Relaxed structures: NaAsS2

In NaAsS2, every As atom was replaced by P or Bi. Each began in the structure of NaAsS2, and the atoms and the lattice relaxed within its symmetry.

NaAsS2 (C2/c), relaxed in N12 (VASP):
{"group": "C2/c", "cell": {"a": 7.82, "b": 8.318, "c": 6.437, "beta": 122.17}, "sites": [["As", "4e", 0, 0.4189, 0.25], ["Na", "4e", 0, 0.1381, 0.75], ["S", "8f", 0.2127, 0.4142, 0.7259]]}

NaAsS2 (C2/c), relaxed in r2SCAN (our DFT code):
{"group": "C2/c", "cell": {"a": 7.88, "b": 8.326, "c": 6.523, "beta": 122.34}, "sites": [["As", "4e", 0, 0.4178, 0.25], ["Na", "4e", 0, 0.1375, 0.75], ["S", "8f", 0.2141, 0.4134, 0.7288]]}

NaPS2 (C2/c), unstable to distortion according to a learned potential, relaxed in N12 (VASP):
{"group": "C2/c", "cell": {"a": 7.724, "b": 8.394, "c": 6.1, "beta": 121.14}, "sites": [["Na", "4e", 0, 0.1496, 0.75], ["P", "4e", 0, 0.42, 0.25], ["S", "8f", 0.2038, 0.4301, 0.7203]]}

NaPS2 (C2/c), unstable to distortion according to a learned potential, relaxed in r2SCAN (our DFT code):
{"group": "C2/c", "cell": {"a": 7.751, "b": 8.366, "c": 6.264, "beta": 121.17}, "sites": [["Na", "4e", 0, 0.1442, 0.75], ["P", "4e", 0, 0.423, 0.25], ["S", "8f", 0.2067, 0.4234, 0.7243]]}

NaPS2 (C2/c), held on the lattice of NaAsS2, relaxed in PBEsol (our DFT code):
{"group": "C2/c", "cell": {"a": 7.77, "b": 8.158, "c": 6.466, "beta": 121.78}, "sites": [["Na", "4e", 0, 0.1368, 0.75], ["P", "4e", 0, 0.4245, 0.25], ["S", "8f", 0.2036, 0.4173, 0.7168]]}

NaPS2 (C2/c), held on the lattice of NaAsS2, relaxed in N12 (VASP):
{"group": "C2/c", "cell": {"a": 7.821, "b": 8.319, "c": 6.437, "beta": 122.18}, "sites": [["Na", "4e", 0, 0.1377, 0.75], ["P", "4e", 0, 0.4288, 0.25], ["S", "8f", 0.1996, 0.4202, 0.7175]]}

NaPS2 (C2/c), held on the lattice of NaAsS2, relaxed in r2SCAN (our DFT code):
{"group": "C2/c", "cell": {"a": 7.88, "b": 8.325, "c": 6.523, "beta": 122.34}, "sites": [["Na", "4e", 0, 0.1339, 0.75], ["P", "4e", 0, 0.4309, 0.25], ["S", "8f", 0.203, 0.4155, 0.7242]]}
